Relaxed structures: Rb2GeCl4Br2

One point defect at a time was put into Rb2GeCl4Br2: Cl vacancy; Ge vacancy; Rb vacancy. The perfect cell has 36 atoms. Its lattice was held, and the atoms relaxed.

Rb2GeCl4Br2 (I4/mmm), relaxed in r2SCAN:
{"group": "I4/mmm", "cell": {"a": 7.233, "c": 10.12}, "sites": [["Br", "4e", 0, 0, 0.2452], ["Cl", "8h", 0.2266, 0.2266, 0], ["Ge", "2a", 0, 0, 0], ["Rb", "4d", 0, 0.5, 0.25]]}

Rb2GeCl4Br2 (I4/mmm), relaxed in PBEsol:
{"group": "I4/mmm", "cell": {"a": 7.172, "c": 10.004}, "sites": [["Br", "4e", 0, 0, 0.2472], ["Cl", "8h", 0.2282, 0.2282, 0], ["Ge", "2a", 0, 0, 0], ["Rb", "4d", 0, 0.5, 0.25]]}

A neutral Cl vacancy in Rb2GeCl4Br2 (I4/mmm), 36-atom cell, spin-polarized, relaxed in r2SCAN:
{"group": "Imm2", "cell": {"a": 10.229, "b": 20.24, "c": 10.229}, "sites": [["Br", "4d", 0, 0.1245, 0.51], ["Br", "4d", 0, 0.1262, 0.9859], ["Br", "4d", 0, 0.3702, 0.4982], ["Br", "4d", 0, 0.3773, 0.9991], ["Cl", "2a", 0, 0, 0.2331], ["Cl", "2b", 0, 0.5, 0.2263], ["Cl", "2b", 0, 0.5, 0.7737], ["Cl", "4c", 0.227, 0.5, 0.0008], ["Cl", "4c", 0.2361, 0, 0.9878], ["Cl", "4d", 0, 0.2443, 0.2762], ["Cl", "4d", 0, 0.2508, 0.7294], ["Cl", "8e", 0.2266, 0.2477, 0.5021], ["Ge", "2a", 0, 0, 0.012], ["Ge", "2b", 0, 0.5, 0.0006], ["Ge", "4d", 0, 0.2477, 0.5038], ["Rb", "8e", 0.2414, 0.3704, 0.2524], ["Rb", "8e", 0.2497, 0.1238, 0.2457]]}

A neutral Cl vacancy in Rb2GeCl4Br2 (I4/mmm), 36-atom cell, spin-polarized, relaxed in PBEsol:
{"group": "Imm2", "cell": {"a": 10.143, "b": 20.008, "c": 10.143}, "sites": [["Br", "4d", 0, 0.1238, 0.5097], ["Br", "4d", 0, 0.1258, 0.9842], ["Br", "4d", 0, 0.3719, 0.4981], ["Br", "4d", 0, 0.3761, 0.9988], ["Cl", "2a", 0, 0, 0.2397], ["Cl", "2b", 0, 0.5, 0.2283], ["Cl", "2b", 0, 0.5, 0.7714], ["Cl", "4c", 0.229, 0.5, 0.0005], ["Cl", "4c", 0.2347, 0, 0.9857], ["Cl", "4d", 0, 0.2444, 0.2736], ["Cl", "4d", 0, 0.2509, 0.7318], ["Cl", "8e", 0.229, 0.2484, 0.5019], ["Ge", "2a", 0, 0, 0.0167], ["Ge", "2b", 0, 0.5, 0.0004], ["Ge", "4d", 0, 0.248, 0.5036], ["Rb", "8e", 0.2404, 0.3697, 0.2509], ["Rb", "8e", 0.249, 0.3753, 0.7472]]}

A neutral Ge vacancy in Rb2GeCl4Br2 (I4/mmm), 36-atom cell, spin-polarized, relaxed in r2SCAN:
{"group": "C2/m", "cell": {"a": 14.466, "b": 14.466, "c": 12.439, "beta": 125.55}, "sites": [["Br", "4i", 0.1327, 0, 0.6616], ["Br", "4i", 0.133, 0.5, 0.7455], ["Br", "8j", 0.1177, 0.2468, 0.2434], ["Cl", "8j", 0.1087, 0.3871, 0.4919], ["Cl", "8j", 0.1147, 0.1328, 0.0013], ["Cl", "8j", 0.117, 0.3603, 0.006], ["Cl", "8j", 0.1311, 0.1302, 0.5031], ["Ge", "2d", 0, 0.5, 0.5], ["Ge", "4g", 0, 0.2454, 0], ["Rb", "4i", 0.0969, 0.5, 0.2371], ["Rb", "4i", 0.1249, 0, 0.2646], ["Rb", "8j", 0.1261, 0.2507, 0.7427]]}

A neutral Ge vacancy in Rb2GeCl4Br2 (I4/mmm), 36-atom cell, spin-polarized, relaxed in PBEsol:
{"group": "C2/m", "cell": {"a": 14.345, "b": 14.345, "c": 12.31, "beta": 125.64}, "sites": [["Br", "4i", 0.1352, 0, 0.6484], ["Br", "4i", 0.1355, 0.5, 0.7478], ["Br", "8j", 0.1171, 0.2483, 0.2462], ["Cl", "8j", 0.109, 0.3864, 0.4909], ["Cl", "8j", 0.1162, 0.1331, 0.0031], ["Cl", "8j", 0.1194, 0.3618, 0.009], ["Cl", "8j", 0.1249, 0.1332, 0.4872], ["Ge", "2d", 0, 0.5, 0.5], ["Ge", "4g", 0, 0.2463, 0], ["Rb", "4i", 0.0911, 0.5, 0.2331], ["Rb", "4i", 0.1246, 0, 0.2614], ["Rb", "8j", 0.1267, 0.25, 0.7388]]}

A neutral Rb vacancy in Rb2GeCl4Br2 (I4/mmm), 36-atom cell, relaxed in r2SCAN:
{"group": "I-42m", "cell": {"a": 10.229, "c": 20.24}, "sites": [["Br", "8i", 0.247, 0.247, 0.7511], ["Br", "8i", 0.25, 0.25, 0.9966], ["Cl", "16j", 0.0215, 0.2469, 0.8745], ["Cl", "16j", 0.0265, 0.2543, 0.3726], ["Ge", "8i", 0.2492, 0.2492, 0.875], ["Rb", "2a", 0, 0, 0], ["Rb", "4c", 0, 0.5, 0], ["Rb", "4d", 0, 0.5, 0.25], ["Rb", "4e", 0, 0, 0.2549]]}

A neutral Rb vacancy in Rb2GeCl4Br2 (I4/mmm), 36-atom cell, relaxed in PBEsol:
{"group": "I-42m", "cell": {"a": 10.143, "c": 20.008}, "sites": [["Br", "8i", 0.2466, 0.2466, 0.75], ["Br", "8i", 0.2491, 0.2491, 0.9973], ["Cl", "16j", 0.0194, 0.2464, 0.8741], ["Cl", "16j", 0.0253, 0.255, 0.3724], ["Ge", "8i", 0.2485, 0.2485, 0.8747], ["Rb", "2a", 0, 0, 0], ["Rb", "4c", 0, 0.5, 0], ["Rb", "4d", 0, 0.5, 0.25], ["Rb", "4e", 0, 0, 0.2556]]}
